Relaxed structures: In5AlAs6

One point defect at a time was put into In5AlAs6: As vacancy (site 3 of 6); In vacancy (site 5 of 5); Al interstitial. The perfect cell has 36 atoms. Its lattice was held, and the atoms relaxed.

A neutral As vacancy (site 3 of 6) in In5AlAs6 (P3m1), 36-atom cell, spin-polarized, relaxed in r2SCAN (VASP):
{"group": "P31m", "cell": {"a": 7.392, "c": 20.922}, "sites": [["Al", "3c", 0, 0.3553, 0.6311], ["As", "1a", 0, 0, 0.168], ["As", "2b", "1/3", "2/3", 0.1686], ["As", "2b", "1/3", "2/3", 0.6648], ["As", "3c", 0, 0.3278, 0.5142], ["As", "3c", 0, 0.3394, 0.9958], ["As", "3c", 0, 0.666, 0.341], ["As", "3c", 0, 0.6902, 0.8229], ["In", "1a", 0, 0, 0.2955], ["In", "1a", 0, 0, 0.7463], ["In", "2b", "1/3", "2/3", 0.2954], ["In", "2b", "1/3", "2/3", 0.793], ["In", "3c", 0, 0.3343, 0.1228], ["In", "3c", 0, 0.6632, 0.468], ["In", "3c", 0, 0.6759, 0.9501]]}

A neutral As vacancy (site 3 of 6) in In5AlAs6 (P3m1), 36-atom cell, spin-polarized, relaxed in LDA (VASP) (doubtful):
{"group": "P31m", "cell": {"a": 7.315, "c": 20.697}, "sites": [["Al", "3c", 0, 0.3464, 0.3673], ["As", "1a", 0, 0, 0.8323], ["As", "2b", "1/3", "2/3", 0.3346], ["As", "2b", "1/3", "2/3", 0.8315], ["As", "3c", 0, 0.3277, 0.4854], ["As", "3c", 0, 0.3405, 0.0046], ["As", "3c", 0, 0.6659, 0.659], ["As", "3c", 0, 0.6931, 0.1778], ["In", "1a", 0, 0, 0.2559], ["In", "1a", 0, 0, 0.7044], ["In", "2b", "1/3", "2/3", 0.2071], ["In", "2b", "1/3", "2/3", 0.7046], ["In", "3c", 0, 0.3346, 0.8774], ["In", "3c", 0, 0.6638, 0.5318], ["In", "3c", 0, 0.6771, 0.0503]]}

A neutral In vacancy (site 5 of 5) in In5AlAs6 (P3m1), 36-atom cell, relaxed in r2SCAN (VASP):
{"group": "P31m", "cell": {"a": 7.392, "c": 20.922}, "sites": [["Al", "1a", 0, 0, 0.6246], ["Al", "2b", "1/3", "2/3", 0.6247], ["As", "1a", 0, 0, 0.0164], ["As", "1a", 0, 0, 0.5063], ["As", "2b", "1/3", "2/3", 0.0005], ["As", "2b", "1/3", "2/3", 0.5067], ["As", "3c", 0, 0.3321, 0.8324], ["As", "3c", 0, 0.3337, 0.3347], ["As", "3c", 0, 0.6664, 0.6593], ["As", "3c", 0, 0.7035, 0.1619], ["In", "2b", "1/3", "2/3", 0.1283], ["In", "3c", 0, 0.3201, 0.9607], ["In", "3c", 0, 0.3341, 0.4613], ["In", "3c", 0, 0.6666, 0.7876], ["In", "3c", 0, 0.6682, 0.2878]]}

A neutral In vacancy (site 5 of 5) in In5AlAs6 (P3m1), 36-atom cell, relaxed in LDA (VASP):
{"group": "P31m", "cell": {"a": 7.315, "c": 20.697}, "sites": [["Al", "1a", 0, 0, 0.3753], ["Al", "2b", "1/3", "2/3", 0.3752], ["As", "1a", 0, 0, 0.4948], ["As", "1a", 0, 0, 0.9754], ["As", "2b", "1/3", "2/3", 0.4943], ["As", "2b", "1/3", "2/3", 0.9988], ["As", "3c", 0, 0.3315, 0.1658], ["As", "3c", 0, 0.3346, 0.6671], ["As", "3c", 0, 0.6662, 0.3399], ["As", "3c", 0, 0.7132, 0.8408], ["In", "2b", "1/3", "2/3", 0.8709], ["In", "3c", 0, 0.3153, 0.0374], ["In", "3c", 0, 0.3343, 0.5402], ["In", "3c", 0, 0.6663, 0.2113], ["In", "3c", 0, 0.6692, 0.7146]]}

A neutral Al interstitial in In5AlAs6 (P3m1), 36-atom cell, relaxed in r2SCAN (VASP):
37
Lattice="6.4018 -3.6961 0 0 -7.3922 0 0 0 -20.9216" pbc="T T T"
As 4.326 -7.426 -20.835
As 2.192 -3.729 -20.81
In 0.083 -5.056 -19.996
In 4.395 -4.892 -19.996
In 2.097 -1.239 -19.996
Al 4.326 -7.426 -17.976
As 6.047 -9.014 -17.388
As 2.09 -8.122 -17.388
As 4.84 -5.141 -17.388
In 2.267 -5.522 -16.32
In 0.601 -2.898 -16.32
In 3.707 -2.768 -16.32
As 2.2 -6.166 -13.715
As 0.077 -2.518 -13.715
As 4.298 -2.504 -13.715
Al 4.326 -7.426 -13.067
Al 0.058 -0.033 -13.1
Al 2.192 -3.729 -12.938
As 4.326 -7.426 -10.611
As 0.058 -0.033 -10.642
As 2.192 -3.729 -10.51
In 2.186 -8.635 -9.693
In 0.041 -4.978 -9.693
In 4.348 -4.968 -9.693
As 2.178 -8.642 -7.055
As 0.05 -4.981 -7.055
As 4.346 -4.958 -7.055
In 2.208 -6.177 -6.164
In 0.064 -2.52 -6.164
In 4.303 -2.491 -6.164
As 2.213 -6.169 -3.522
As 0.068 -2.528 -3.522
As 4.294 -2.491 -3.522
In 0.058 -0.033 -2.748
In 4.326 -7.426 -2.608
In 2.192 -3.729 -2.552
As 0.058 -0.033 -0.137

A neutral Al interstitial in In5AlAs6 (P3m1), 36-atom cell, relaxed in LDA (VASP):
37
Lattice="6.3347 -3.6574 0 0 -7.3147 0 0 0 -20.6971" pbc="T T T"
As 4.28 -7.348 -20.615
As 2.169 -3.69 -20.566
In 0.074 -5.002 -19.769
In 4.352 -4.848 -19.769
In 2.079 -1.221 -19.769
Al 4.28 -7.348 -17.768
As 5.993 -8.975 -17.184
As 2.015 -8.017 -17.184
As 4.833 -5.051 -17.184
In 2.286 -5.451 -16.16
In 0.585 -2.912 -16.16
In 3.634 -2.708 -16.16
As 2.181 -6.097 -13.587
As 0.078 -2.497 -13.587
As 4.247 -2.476 -13.587
Al 0.057 -0.033 -12.996
Al 4.28 -7.348 -12.943
Al 2.169 -3.69 -12.806
As 4.28 -7.348 -10.499
As 0.057 -0.033 -10.544
As 2.169 -3.69 -10.388
In 2.16 -8.54 -9.588
In 0.038 -4.93 -9.588
In 4.307 -4.915 -9.588
As 2.154 -8.548 -6.978
As 0.048 -4.932 -6.978
As 4.304 -4.906 -6.978
In 2.186 -6.109 -6.094
In 0.065 -2.497 -6.094
In 4.254 -2.466 -6.094
As 2.19 -6.1 -3.48
As 0.072 -2.504 -3.48
As 4.245 -2.467 -3.48
In 0.057 -0.033 -2.719
In 4.28 -7.348 -2.58
In 2.169 -3.69 -2.503
As 0.057 -0.033 -0.133
